Relaxed structures: Ca2CuGa3Al4

One point defect at a time was put into Ca2CuGa3Al4: Ga-on-Al antisite (site 1 of 3); Ca vacancy; Ga vacancy (5-fold site). The perfect cell has 30 atoms. Its lattice was held, and the atoms relaxed.

Ca2CuGa3Al4 (P-4m2), relaxed in r2SCAN:
{"group": "P-4m2", "cell": {"a": 4.177, "c": 11.013}, "sites": [["Al", "1c", 0.5, 0.5, 0.5], ["Al", "1d", 0, 0, 0.5], ["Al", "2g", 0, 0.5, 0.8719], ["Ca", "2g", 0, 0.5, 0.2401], ["Cu", "1a", 0, 0, 0], ["Ga", "1b", 0.5, 0.5, 0], ["Ga", "2g", 0, 0.5, 0.6432]]}

Ca2CuGa3Al4 (P-4m2), relaxed in PBEsol:
{"group": "P-4m2", "cell": {"a": 4.149, "c": 10.992}, "sites": [["Al", "1c", 0.5, 0.5, 0.5], ["Al", "1d", 0, 0, 0.5], ["Al", "2g", 0, 0.5, 0.8714], ["Ca", "2g", 0, 0.5, 0.2411], ["Cu", "1a", 0, 0, 0], ["Ga", "1b", 0.5, 0.5, 0], ["Ga", "2g", 0, 0.5, 0.6441]]}

A neutral Ga-on-Al antisite (site 1 of 3) in Ca2CuGa3Al4 (P-4m2), 30-atom cell, relaxed in r2SCAN:
{"group": "C222", "cell": {"a": 5.908, "b": 17.723, "c": 11.013}, "sites": [["Al", "2c", 0, 0.5, 0.5], ["Al", "4h", 0, 0.1674, 0.5], ["Al", "4h", 0, 0.3332, 0.5], ["Al", "4k", 0.25, 0.25, 0.1275], ["Al", "8l", 0.2497, 0.0831, 0.8715], ["Ca", "4k", 0.25, 0.25, 0.7599], ["Ca", "8l", 0.2498, 0.0831, 0.2412], ["Cu", "2b", 0, 0.5, 0], ["Cu", "4g", 0, 0.1663, 0], ["Ga", "2a", 0, 0, 0], ["Ga", "2d", 0, 0, 0.5], ["Ga", "4g", 0, 0.3338, 0], ["Ga", "4k", 0.25, 0.25, 0.3562], ["Ga", "8l", 0.2494, 0.4162, 0.6427]]}

A neutral Ga-on-Al antisite (site 1 of 3) in Ca2CuGa3Al4 (P-4m2), 30-atom cell, relaxed in PBEsol:
{"group": "C222", "cell": {"a": 5.867, "b": 17.601, "c": 10.992}, "sites": [["Al", "2c", 0, 0.5, 0.5], ["Al", "4h", 0, 0.1674, 0.5], ["Al", "4h", 0, 0.3331, 0.5], ["Al", "4k", 0.25, 0.25, 0.1279], ["Al", "8l", 0.2497, 0.0831, 0.8709], ["Ca", "4k", 0.25, 0.25, 0.7589], ["Ca", "8l", 0.2499, 0.0832, 0.2421], ["Cu", "2b", 0, 0.5, 0], ["Cu", "4g", 0, 0.1662, 0], ["Ga", "2a", 0, 0, 0], ["Ga", "2d", 0, 0, 0.5], ["Ga", "4g", 0, 0.3339, 0], ["Ga", "4k", 0.25, 0.25, 0.3553], ["Ga", "8l", 0.2494, 0.4162, 0.6435]]}

A neutral Ca vacancy in Ca2CuGa3Al4 (P-4m2), 30-atom cell, relaxed in r2SCAN:
29
Lattice="4.1773 -4.1773 0 -4.1773 -8.3546 0 0 0 -11.013" pbc="T T T"
Ga 2.089 -6.266 -10.955
Cu 0 -4.177 -10.972
Al 1.942 -8.45 -9.615
Al 2.235 -4.082 -9.615
Al -2.089 -8.355 -9.499
Ca -0.001 -6.227 -8.361
Ca 0.001 -2.127 -8.361
Ga 2.052 -8.373 -7.104
Ga 2.126 -4.159 -7.104
Ga -2.089 -8.355 -7.037
Al -0.003 -12.511 -5.502
Al -2.061 -10.453 -5.511
Al 0.003 -8.375 -5.502
Al -2.117 -6.256 -5.511
Al 2.089 -6.266 -5.532
Al 0 -4.177 -5.544
Ga 0 -10.443 -3.875
Ga -0.004 -6.258 -3.948
Ga 0.004 -2.096 -3.948
Ca 2.059 -8.365 -2.667
Ca 2.118 -4.167 -2.667
Ca -2.089 -8.355 -2.635
Al 0.038 -6.202 -1.447
Al -0.038 -2.152 -1.447
Al 0 -10.443 -1.327
Cu -4.072 -8.449 -0.058
Cu -0.105 -8.261 -0.058
Ga -2.16 -10.359 -0.01
Ga -2.017 -6.351 -0.01

A neutral Ca vacancy in Ca2CuGa3Al4 (P-4m2), 30-atom cell, relaxed in PBEsol:
29
Lattice="4.1485 -4.1485 0 -4.1488 -8.2972 0 0 0 -10.9917" pbc="T T T"
Ga 2.074 -6.223 -10.918
Cu 0 -4.149 -10.933
Al 1.911 -8.405 -9.603
Al 2.237 -4.04 -9.603
Al -2.074 -8.297 -9.473
Ca 0.004 -6.178 -8.343
Ca -0.004 -2.119 -8.343
Ga 2.028 -8.321 -7.106
Ga 2.12 -4.125 -7.106
Ga -2.074 -8.297 -7.025
Al -0.004 -12.428 -5.481
Al -2.049 -10.383 -5.492
Al 0.003 -8.315 -5.481
Al -2.1 -6.211 -5.492
Al 2.074 -6.223 -5.527
Al 0 -4.149 -5.542
Ga -0.001 -6.209 -3.931
Ga 0.001 -2.088 -3.931
Ga 0 -10.371 -3.849
Ca 2.04 -8.308 -2.669
Ca 2.109 -4.138 -2.669
Ca -2.074 -8.297 -2.633
Al 0.049 -6.144 -1.448
Al -0.049 -2.153 -1.448
Al 0 -10.371 -1.322
Cu -4.035 -8.395 -0.067
Cu -0.114 -8.199 -0.067
Ga -2.154 -10.276 -0.02
Ga -1.995 -6.318 -0.02

A neutral Ga vacancy (5-fold site) in Ca2CuGa3Al4 (P-4m2), 30-atom cell, relaxed in r2SCAN:
29
Lattice="4.1773 -4.1773 0 -4.1773 -8.3546 0 0 0 -11.013" pbc="T T T"
Ga 2.089 -6.266 -11.012
Cu 0 -4.177 -11.003
Al -2.089 -8.355 -9.665
Al -2.07 -4.182 -9.599
Al 2.07 -4.173 -9.599
Ca 0 -10.443 -8.378
Ca -0.009 -6.282 -8.349
Ca 0.009 -2.072 -8.349
Ga -2.089 -8.355 -7.083
Ga 2.072 -8.375 -7.064
Ga 2.106 -4.157 -7.064
Al 0.004 -12.457 -5.457
Al -2.008 -10.438 -5.451
Al -0.004 -8.429 -5.457
Al -2.169 -6.271 -5.451
Al 2.089 -6.266 -5.512
Al 0 -4.177 -5.509
Ga -0.036 -6.31 -3.921
Ga 0.036 -2.044 -3.921
Ca -2.089 -8.355 -2.66
Ca -2.06 -4.154 -2.636
Ca 2.06 -4.201 -2.636
Al 0 -10.443 -1.631
Al -0.034 -6.29 -1.358
Al 0.034 -2.064 -1.358
Cu -0.039 -12.424 -0.036
Ga -1.98 -10.467 -0.034
Cu 0.039 -8.462 -0.036
Ga -2.197 -6.242 -0.034

A neutral Ga vacancy (5-fold site) in Ca2CuGa3Al4 (P-4m2), 30-atom cell, relaxed in PBEsol:
29
Lattice="4.1485 -4.1485 0 -4.1488 -8.2972 0 0 0 -10.9917" pbc="T T T"
Ga 2.074 -6.223 -10.977
Cu 0 -4.149 -10.974
Al -2.074 -8.297 -9.656
Al -2.065 -4.179 -9.586
Al 2.065 -4.119 -9.586
Ca 0 -10.371 -8.32
Ca 0.004 -6.235 -8.318
Ca -0.004 -2.062 -8.318
Ga -2.074 -8.297 -7.072
Ga 2.05 -8.33 -7.051
Ga 2.098 -4.116 -7.051
Al 2.074 -6.223 -5.493
Al 0 -4.149 -5.489
Al 0.006 -12.357 -5.404
Al -1.984 -10.363 -5.398
Al -0.007 -8.386 -5.404
Al -2.165 -6.231 -5.398
Ga -0.028 -6.26 -3.88
Ga 0.027 -2.037 -3.88
Ca -2.074 -8.297 -2.683
Ca 2.018 -4.201 -2.621
Ca -2.019 -4.096 -2.621
Al 0 -10.371 -1.852
Al -0.067 -6.274 -1.316
Al 0.066 -2.023 -1.316
Cu -0.033 -12.27 -0.071
Ga -1.856 -10.382 -0.083
Cu 0.033 -8.473 -0.071
Ga -2.293 -6.212 -0.083
